Relaxed structures: TaMoS2Se2

Biaxial strain was applied to TaMoS2Se2 in the (0001) plane. Positive strain is tensile. The atoms and the rest of the lattice relaxed, so that the only stress is the imposed one.

TaMoS2Se2 (P3m1), -0.75% biaxial strain in the (0001) plane, relaxed in PBE+D3(BJ) (VASP):
{"group": "P3m1", "cell": {"a": 3.265, "c": 12.37}, "sites": [["Mo", "1a", 0, 0, 0.2399], ["S", "1a", 0, 0, 0.8862], ["S", "1b", "1/3", "2/3", 0.118], ["Se", "1a", 0, 0, 0.6184], ["Se", "1b", "1/3", "2/3", 0.3768], ["Ta", "1b", "1/3", "2/3", 0.7606]]}

TaMoS2Se2 (P3m1), -1.5% biaxial strain in the (0001) plane, relaxed in PBE+D3(BJ) (VASP):
{"group": "P3m1", "cell": {"a": 3.241, "c": 12.411}, "sites": [["Mo", "1a", 0, 0, 0.2395], ["S", "1a", 0, 0, 0.887], ["S", "1b", "1/3", "2/3", 0.1173], ["Se", "1a", 0, 0, 0.6185], ["Se", "1b", "1/3", "2/3", 0.3767], ["Ta", "1b", "1/3", "2/3", 0.761]]}

TaMoS2Se2 (P3m1), -2.25% biaxial strain in the (0001) plane, relaxed in PBE+D3(BJ) (VASP):
{"group": "P3m1", "cell": {"a": 3.216, "c": 12.442}, "sites": [["Mo", "1a", 0, 0, 0.2393], ["S", "1a", 0, 0, 0.8876], ["S", "1b", "1/3", "2/3", 0.1167], ["Se", "1a", 0, 0, 0.6183], ["Se", "1b", "1/3", "2/3", 0.3769], ["Ta", "1b", "1/3", "2/3", 0.7612]]}

TaMoS2Se2 (P3m1), -2.25% biaxial strain in the (0001) plane, other dimensions held, relaxed in PBE+D3(BJ) (VASP):
{"group": "P3m1", "cell": {"a": 3.216, "c": 12.347}, "sites": [["Mo", "1a", 0, 0, 0.2394], ["S", "1a", 0, 0, 0.8883], ["S", "1b", "1/3", "2/3", 0.116], ["Se", "1a", 0, 0, 0.6172], ["Se", "1b", "1/3", "2/3", 0.3779], ["Ta", "1b", "1/3", "2/3", 0.7611]]}
